Relaxed structures: TiV3O6

One point defect at a time was put into TiV3O6: Ti-on-V antisite (site 3 of 3); Ti interstitial; C interstitial. The perfect cell has 30 atoms. Its lattice was held, and the atoms relaxed.

TiV3O6 (R3m), relaxed in r2SCAN:
{"group": "R3m", "cell": {"a": 6.062, "c": 18.064}, "sites": [["O", "9b", 0.0038, 0.5019, 0.2539], ["O", "9b", 0.0039, 0.5019, 0.7451], ["Ti", "3a", 0, 0, 0.4328], ["V", "3a", 0, 0, 0.0588], ["V", "3a", 0, 0, 0.5778], ["V", "3a", 0, 0, 0.9337]]}

TiV3O6 (R3m), relaxed in PBEsol:
{"group": "R3m", "cell": {"a": 6.044, "c": 18.093}, "sites": [["O", "9b", 0.003, 0.5015, 0.2536], ["O", "9b", 0.0045, 0.5022, 0.7454], ["Ti", "3a", 0, 0, 0.4333], ["V", "3a", 0, 0, 0.0589], ["V", "3a", 0, 0, 0.5775], ["V", "3a", 0, 0, 0.9332]]}

A neutral Ti-on-V antisite (site 3 of 3) in TiV3O6 (R3m), 30-atom cell, spin-polarized, relaxed in r2SCAN (doubtful):
30
Lattice="3.031 -5.2498 0 3.031 5.2498 0 0 0 18.0641" pbc="T T T"
Ti 0 0 1.165
O 3.031 -3.463 1.499
O 1.548 -0.893 1.499
O 4.514 -0.893 1.499
V 3.031 -1.75 1.722
Ti 3.031 -1.75 4.322
O 3.031 0.029 4.63
O 1.541 2.61 4.63
O 4.521 2.61 4.63
V 3.031 1.75 4.942
V 3.031 1.75 7.338
O 1.495 0.863 7.539
O 4.567 0.863 7.539
O 3.031 3.523 7.539
V 0 0 7.678
Ti 0 0 10.295
O 3.031 -3.487 10.655
O 1.526 -0.881 10.655
O 4.536 -0.881 10.655
V 3.031 -1.75 10.995
V 3.031 -1.75 13.235
O 3.031 0.014 13.455
O 1.527 2.618 13.455
O 4.535 2.618 13.455
V 3.031 1.75 13.577
Ti 3.031 1.75 16.117
O 1.5 0.866 16.511
O 4.562 0.866 16.511
O 3.031 3.517 16.511
V 0 0 16.707

A neutral Ti-on-V antisite (site 3 of 3) in TiV3O6 (R3m), 30-atom cell, spin-polarized, relaxed in PBEsol:
30
Lattice="3.022 -5.2342 0 3.022 5.2342 0 0 0 18.0932" pbc="T T T"
Ti 0 0 1.182
O 3.022 -3.454 1.526
O 1.542 -0.89 1.526
O 4.502 -0.89 1.526
V 3.022 -1.745 1.77
Ti 3.022 -1.745 4.378
O 3.022 0.023 4.719
O 1.531 2.606 4.719
O 4.513 2.606 4.719
V 3.022 1.745 5.071
V 3.022 1.745 7.313
O 1.496 0.864 7.528
O 4.548 0.864 7.528
O 3.022 3.507 7.528
V 0 0 7.681
Ti 0 0 10.258
O 3.022 -3.465 10.629
O 1.532 -0.885 10.629
O 4.512 -0.885 10.629
V 3.022 -1.745 10.977
V 3.022 -1.745 13.241
O 3.022 0.011 13.455
O 1.52 2.612 13.455
O 4.524 2.612 13.455
V 3.022 1.745 13.588
Ti 3.022 1.745 16.105
O 1.488 0.859 16.511
O 4.556 0.859 16.511
O 3.022 3.516 16.511
V 0 0 16.73

A neutral C interstitial in TiV3O6 (R3m), 30-atom cell, spin-polarized, relaxed in r2SCAN:
31
Lattice="3.031 -5.2498 0 3.031 5.2498 0 0 0 18.0641" pbc="T T T"
V 0 0 1.29
O 3.031 -3.452 1.439
O 1.557 -0.899 1.439
O 4.505 -0.899 1.439
V 3.031 -1.75 1.754
C 3.031 1.75 2.512
V 3.031 1.75 4.157
Ti 3.031 -1.75 4.556
O 3.031 0.04 4.972
O 1.55 2.605 4.972
O 4.512 2.605 4.972
V 3.031 1.75 6.68
O 1.495 0.863 7.364
O 4.566 0.863 7.364
O 3.031 3.523 7.364
V 0 0 7.49
Ti 0 0 10.144
O 3.031 -3.485 10.584
O 1.528 -0.882 10.584
O 4.534 -0.882 10.584
V 3.031 -1.75 10.892
V 3.031 -1.75 13.202
O 3.031 0.021 13.47
O 1.534 2.614 13.47
O 4.528 2.614 13.47
V 3.031 1.75 13.686
Ti 3.031 1.75 16.273
O 1.477 0.853 16.597
O 4.585 0.853 16.597
O 3.031 3.545 16.597
V 0 0 16.949

A neutral C interstitial in TiV3O6 (R3m), 30-atom cell, spin-polarized, relaxed in PBEsol (doubtful):
31
Lattice="3.022 -5.2342 0 3.022 5.2342 0 0 0 18.0932" pbc="T T T"
V 0 0 1.279
O 3.022 -3.453 1.433
O 1.543 -0.891 1.433
O 4.501 -0.891 1.433
V 3.022 -1.745 1.775
C 3.022 1.745 2.549
V 3.022 1.745 4.207
Ti 3.022 -1.745 4.562
O 3.022 0.04 5.017
O 1.546 2.597 5.017
O 4.498 2.597 5.017
V 3.022 1.745 6.689
O 1.515 0.875 7.331
O 4.529 0.875 7.331
O 3.022 3.484 7.331
V 0 0 7.476
Ti 0 0 10.146
O 3.022 -3.472 10.57
O 1.526 -0.881 10.57
O 4.518 -0.881 10.57
V 3.022 -1.745 10.915
V 3.022 -1.745 13.211
O 3.022 0.016 13.471
O 1.525 2.609 13.471
O 4.519 2.609 13.471
V 3.022 1.745 13.687
Ti 3.022 1.745 16.313
O 1.479 0.854 16.662
O 4.565 0.854 16.662
O 3.022 3.526 16.662
V 0 0 17.044
